Relaxed structures: CaYAgGe

Films of CaYAgGe with (100) faces were cut to different thicknesses. Each has the bulk's composition, and bare surfaces. Indices refer to the conventional cell of the ordered crystal (C2/m). The in-plane lattice was held at the bulk's, and all atoms relaxed.

The (100) surface of CaYAgGe (C2/m), 5.5 Å film, relaxed in PBE (GPAW):
8
Lattice="4.1892 0 0 0 8.7152 0 0 0 16.0771" pbc="T T F"
Ca 2.095 5.087 6.43
Y 2.095 1.066 6.805
Ag 0 7.447 7.053
Ge 0 3.046 7.278
Ge 0 5.216 8.799
Ag 0 0.814 9.024
Y 2.095 7.196 9.272
Ca 2.095 3.174 9.647

The (100) surface of CaYAgGe (C2/m), 11.0 Å film, relaxed in PBE (GPAW):
16
Lattice="4.1892 0 0 0 8.7152 0 0 0 21.5945" pbc="T T F"
Ca 2.095 5.1 6.467
Y 2.095 1.027 6.748
Ag 0 7.423 7.137
Ge 0 3.034 7.205
Ge 0 5.191 8.8
Ag 0 0.818 9.006
Y 2.095 7.217 9.505
Ca 2.095 3.085 9.6
Ca 0 4.949 11.995
Y 0 0.817 12.09
Ag 2.095 7.217 12.588
Ge 2.095 2.844 12.795
Ge 2.095 5 14.389
Ag 2.095 0.612 14.458
Y 0 7.008 14.846
Ca 0 2.935 15.127

The (100) surface of CaYAgGe (C2/m), 16.6 Å film, relaxed in PBE (GPAW):
24
Lattice="4.1892 0 0 0 8.7152 0 0 0 27.1119" pbc="T T F"
Ca 2.095 5.101 6.461
Y 2.095 1.026 6.732
Ag 0 7.418 7.128
Ge 0 3.029 7.193
Ge 0 5.195 8.793
Ag 0 0.817 8.992
Y 2.095 7.217 9.504
Ca 2.095 3.095 9.593
Y 0 0.772 12.038
Ca 0 4.967 12.01
Ag 2.095 7.2 12.628
Ge 2.095 2.831 12.749
Ge 2.095 4.977 14.363
Ag 2.095 0.608 14.484
Ca 0 2.841 15.102
Y 0 7.036 15.074
Ca 2.095 4.713 17.519
Y 2.095 0.591 17.608
Ag 0 6.991 18.12
Ge 0 2.613 18.319
Ge 0 4.779 19.919
Ag 0 0.39 19.983
Y 2.095 6.782 20.38
Ca 2.095 2.707 20.651
